Relaxed structures: MgRhGa

In MgRhGa, one Mg atom in 9 was replaced by Cd or Sn. All runs used one cell of 27 atoms, in which the atoms and the lattice relaxed.

MgRhGa (P31m), relaxed in r2SCAN (VASP):
{"group": "P31m", "cell": {"a": 6.446, "c": 4.038}, "sites": [["Ga", "3c", 0, 0.752, 0.5002], ["Mg", "3c", 0, 0.4237, 0.9999], ["Rh", "1a", 0, 0, 0.0002], ["Rh", "2b", "1/3", "2/3", 0.4997]]}

MgRhGa (P31m), relaxed in PBEsol (VASP):
{"group": "P31m", "cell": {"a": 6.445, "c": 4.012}, "sites": [["Ga", "3c", 0, 0.7515, 0.5004], ["Mg", "3c", 0, 0.4232, 0.9997], ["Rh", "1a", 0, 0, 0.0004], ["Rh", "2b", "1/3", "2/3", 0.4995]]}

MgRhGa (P31m), relaxed in GAM (VASP):
{"group": "P31m", "cell": {"a": 6.47, "c": 4.197}, "sites": [["Ga", "3c", 0, 0.2419, 0.4998], ["Mg", "3c", 0, 0.5668, 0.0001], ["Rh", "1a", 0, 0, 0.9998], ["Rh", "2b", "1/3", "2/3", 0.5003]]}

Cd substituting for Mg in MgRhGa (P31m), 1 in 9, relaxed in r2SCAN (VASP):
27
Lattice="6.4015 0 4.0687 -3.1976 5.5977 4.0636 -3.1976 -5.5977 4.0636" pbc="T T T"
Ga 0.799 -1.397 2.046
Ga -1.555 0 1.997
Ga 0.799 1.397 2.046
Mg -1.367 -2.389 4.04
Mg -1.367 2.389 4.04
Rh 0.038 0 4.05
Mg 2.701 0 4.114
Ga -1.61 0 5.932
Rh 0.022 -3.722 6.128
Rh -3.212 -1.878 6.05
Rh 3.191 -1.851 6.117
Rh -3.212 1.878 6.05
Rh 3.191 1.851 6.117
Rh 0.022 3.722 6.128
Ga 0.755 -1.371 6.179
Ga 0.755 1.371 6.179
Mg 1.883 -3.296 8.144
Mg -1.364 -2.477 8.148
Rh -6.192 0 8.116
Cd -3.416 0 8.127
Rh -0.256 0 8.137
Mg 2.589 0 8.107
Mg -1.364 2.477 8.148
Mg 1.883 3.296 8.144
Ga 0.768 -1.398 10.064
Ga 0.768 1.398 10.064
Ga -1.558 0 10.363

Cd substituting for Mg in MgRhGa (P31m), 1 in 9, relaxed in PBEsol (VASP):
27
Lattice="6.4033 0 4.0383 -3.2001 5.5904 4.0356 -3.2001 -5.5904 4.0356" pbc="T T T"
Ga 0.8 -1.392 2.033
Ga -1.562 0 1.972
Ga 0.8 1.392 2.033
Mg -1.366 -2.393 4.015
Rh 0.017 0 4.024
Mg -1.366 2.393 4.015
Mg 2.686 0 4.078
Ga -1.614 0 5.917
Rh -3.209 -1.876 6.015
Rh -3.209 1.876 6.015
Rh 0.016 -3.721 6.083
Rh 3.191 -1.85 6.068
Ga 0.756 -1.375 6.125
Ga 0.756 1.375 6.125
Rh 3.191 1.85 6.068
Rh 0.016 3.721 6.083
Mg 2.608 0 8.049
Mg 1.88 -3.286 8.082
Mg -1.37 -2.452 8.09
Rh -6.206 0 8.058
Cd -3.443 0 8.072
Rh -0.225 0 8.084
Mg -1.37 2.452 8.09
Mg 1.88 3.286 8.082
Ga 0.778 -1.398 9.999
Ga 0.778 1.398 9.999
Ga -1.568 0 10.276

Sn substituting for Mg in MgRhGa (P31m), 1 in 9, relaxed in r2SCAN (VASP):
27
Lattice="6.6472 0 3.9051 -3.3268 5.6337 3.9107 -3.3268 -5.6337 3.9107" pbc="T T T"
Rh 0.011 0 0.268
Rh -0.016 0 3.632
Mg 2.735 0 3.836
Mg -1.436 -2.302 3.854
Mg -1.436 2.302 3.854
Ga 0.787 -1.378 5.725
Ga 0.787 1.378 5.725
Rh 0.116 -3.769 5.811
Ga -1.52 0 5.779
Ga 4.775 0 5.812
Rh 0.116 3.769 5.811
Ga -2.44 -3.998 5.894
Rh 3.185 -1.931 5.871
Rh -3.344 -1.687 5.928
Rh -3.344 1.687 5.928
Rh 3.185 1.931 5.871
Ga -2.44 3.998 5.894
Mg -1.298 -2.268 7.768
Rh 0.12 0 7.814
Mg 2.77 0 7.789
Mg -1.298 2.268 7.768
Mg 1.894 -3.241 7.926
Sn -3.927 0 7.938
Mg 1.894 3.241 7.926
Ga 0.78 -1.39 9.855
Ga -1.529 0 9.9
Ga 0.78 1.39 9.855

Sn substituting for Mg in MgRhGa (P31m), 1 in 9, relaxed in PBEsol (VASP):
27
Lattice="6.6376 0 3.8783 -3.3218 5.6374 3.8835 -3.3218 -5.6374 3.8835" pbc="T T T"
Rh 0.017 0 0.229
Rh -0.017 0 3.641
Mg -1.433 -2.305 3.839
Mg 2.729 0 3.812
Mg -1.433 2.305 3.839
Ga 0.795 -1.386 5.697
Ga 0.795 1.386 5.697
Rh 0.101 -3.77 5.768
Rh 3.198 -1.921 5.825
Ga -1.532 0 5.755
Ga 4.793 0 5.773
Rh 3.198 1.921 5.825
Rh 0.101 3.77 5.768
Ga -2.445 -4.02 5.853
Rh -3.342 -1.703 5.891
Rh -3.342 1.703 5.891
Ga -2.445 4.02 5.853
Mg -1.301 -2.277 7.717
Mg 2.766 0 7.738
Mg -1.301 2.277 7.717
Rh 0.111 0 7.765
Mg 1.898 -3.246 7.857
Sn -3.918 0 7.875
Mg 1.898 3.246 7.857
Ga 0.784 -1.402 9.78
Ga -1.544 0 9.816
Ga 0.784 1.402 9.78
